Computed properties of SrCrO4 (I41/amd)

This crystal was derived from CaCrO4 (I41/amd) by replacing Ca by Sr.

How was it computed?
Structure relaxed by PBEsol in the program VASP. Also run on that structure: the hybrid HSE06 (VASP) and LAK (VASP). Relaxed separately: the machine-learned potential MACE-MPA-0.

Computing times, on virtual CPUs of a shared server
Method | k-points | One run
PBEsol (VASP) | 5×5×5 | 3.2 min on 1 CPU
LAK (VASP) | 5×5×5 | 6.6 min on 1 CPU
HSE06 (VASP) | 3×3×3 | 17 min on 8 CPUs
MACE-MPA-0 | n/a | under 1 s on 1 CPU
One run is the wall time to compute the 12-atom cell from scratch, at fixed geometry with those k-points, plus any analysis of its bands, orbitals and charges, which differs between methods.

The properties listed below are for a state with no moment on Cr.

Where are the atoms?
The crystal is tetragonal (I41/amd). Its primitive cell in fractional coordinates:
a, b, c = 6.23, 6.23, 6.23 Å; α, β, γ = 105.7°, 105.7°, 117.32°
O 0.23 0.9041 0.326
O 0.6541 0.8281 0.174
O 0.6541 0.48 0.826
O 0.5781 0.9041 0.674
O 0.0959 0.4219 0.326
O 0.52 0.3459 0.174
O 0.1719 0.3459 0.826
O 0.0959 0.77 0.674
Sr 0.75 0.25 0.5
Sr 0 0 0
Cr 0.5 0.5 0
Cr 0.25 0.75 0.5

What does the calculation predict?
Band gap (eV): PBEsol gives 2.38, HSE06 gives 3.77, LAK gives 2.66
Formation energy (eV/atom): PBEsol gives −2.465
Volume per atom (Å³): PBEsol gives 15.29, MACE-MPA-0 gives 16.16
Mean static permittivity: PBEsol gives 7.5
Bulk modulus (GPa): PBEsol gives 66, MACE-MPA-0 gives 55
Harmonic-mean electron mass (m_e): PBEsol gives 1.341, LAK gives 1.384

In PBEsol the gap is direct; the valence edge is mainly O p; the conduction edge is mainly Cr d.

What has been measured?
A sample of this composition has been made, with a cell that fits P21/c (Gleissner et al., 2016).

What is known of its stability?
At 0 K, PBEsol finds no imaginary vibration at the zone centre.